ScGaP2O8 (P-4)

This crystal was modelled from AlPO4 (I-4) by replacing Al by Sc, then replacing 50% of the Sc by Ga in an ordered pattern.

We optimised the atoms and lattice with plane-wave PBEsol in our DFT code, keeping the symmetry. We then ran the hybrid HSE06 (our DFT code) on the result. For comparison we relaxed it with the machine-learned potential SevenNet-l3i5.

Computing times, on virtual CPUs of a shared Intel Xeon (Granite Rapids) server
Method | k-points | One run
PBEsol (our DFT code) | 5×5×3 | 45 s on 1 CPU
mBJ (VASP) | 5×5×3 | not given
HSE06 (our DFT code) | 3×3×2 | 2.2 min on 1 CPU
SevenNet-l3i5 | n/a | under 1 s on 1 CPU
One run is the wall time to compute the 12-atom cell from scratch, at fixed geometry with those k-points, plus any analysis of its bands, orbitals and charges, which differs between methods.

The formation energy's elemental references include orthorhombic P.

The crystal is tetragonal (P-4). Its primitive cell in fractional coordinates:
a, b, c = 5.171, 5.171, 7.72 Å; α, β, γ = 90°, 90°, 90°
O 0.3916 0.218 0.348
O 0.8849 0.7197 0.878
O 0.2803 0.8849 0.122
O 0.782 0.3916 0.652
O 0.6084 0.782 0.348
O 0.1151 0.2803 0.878
O 0.7197 0.1151 0.122
O 0.218 0.6084 0.652
Ga 0 0 0
Sc 0.5 0.5 0.5
P 0.5 0 0.2335
P 0 0.5 0.7665

Sc has 4 O at 1.95 Å; Ga has 4 O at 1.83 Å; P has 4 O at 1.54 Å.

Property | PBEsol | HSE06 | SevenNet-l3i5
Band gap (eV) | 5.03 | 6.84 | n/a
Formation energy (eV/atom) | −2.513 | n/a | −2.470
Volume per atom (Å³) | 17.20 | n/a | 18.02
Bulk modulus (GPa) | 17 | n/a | 19
Harmonic-mean electron mass (m_e) | 0.708 | n/a | n/a
Shear modulus (GPa) | 12 | n/a | 14

In PBEsol the gap is direct in this ordered cell; the valence edge is mainly O p; the conduction edge is mainly Sc s, Ga s and O s.

At 0 K, PBEsol finds no imaginary vibration at the zone centre.